Crystal record: Ta2Nb4CN2 (C2)

Ta2Nb4CN2 was modelled from Ta6CN2 (P-31m; itself made from Ta2N by substitution) by replacing 66.7% of the Ta by Nb in an ordered pattern.

How was it computed?
VASP relaxed the cell in r2SCAN, with PBE PAW potentials (C, N, Nb_sv, Ta_pv), a 520 eV cutoff, Gaussian smearing of 0.1 eV. A copy was also relaxed with PBE (VASP) and the machine-learned potential PET-OMat-S.

Computing times, on virtual CPUs of a shared server
Method | k-points | One run
r2SCAN (VASP) | 8×8×7 | not given
r2SCAN (GPAW) | 8×8×7 | 12 min on 8 CPUs
PBE (VASP) | 8×8×7 | not given
LAK (VASP) | 8×8×7 | not given
PET-OMat-S | n/a | under 1 s on 1 CPU
One run is the wall time to compute the 9-atom cell from scratch, at fixed geometry with those k-points, plus any analysis of its bands, orbitals and charges, which differs between methods.

The density of states is a broadened average over interpolated bands, and can be 20% or more from the value at the Fermi level itself. The formation energy's elemental references include diamond-cubic C.

What does the calculation predict?
Method | Formation energy (eV/atom) | Volume per atom (Å³) | Bulk modulus (GPa) | Density of states within 0.4 eV of E_F (states/eV per atom)
r2SCAN | −0.935 | 13.59 | n/a | 0.33
PBE | −0.836 | 13.69 | n/a | 0.37
PET-OMat-S | −0.769 | 13.86 | 244 | n/a

It has no band gap in r2SCAN, and the states at the Fermi level are mainly Nb d and Ta d.

What is known of its stability?
At 0 K, PET-OMat-S finds no imaginary vibration in a supercell of 72 atoms. Its r2SCAN energy of mixing from Ta6CN2 and Nb6CN2 in the P-31m structure is −4 meV/atom.

Where are the atoms?
The crystal is monoclinic (C2). Its primitive cell in POSCAR format:
Ta2Nb4CN2
1.0
5.3393 0.0047 0.002
-2.6656 4.6169 -0.0041
0.0019 -0.0032 4.9596
C N Ta Nb
1 2 2 4
Direct
0.9972 0.9986 0
0.6649 0.3324 0.5
0.3371 0.6686 0.5
0.6649 0.6642 0.7507
0.6649 0.0007 0.2493
0.0005 0.3351 0.7497
0.3349 0.9999 0.7531
0.3349 0.3351 0.2469
0.0005 0.6655 0.2503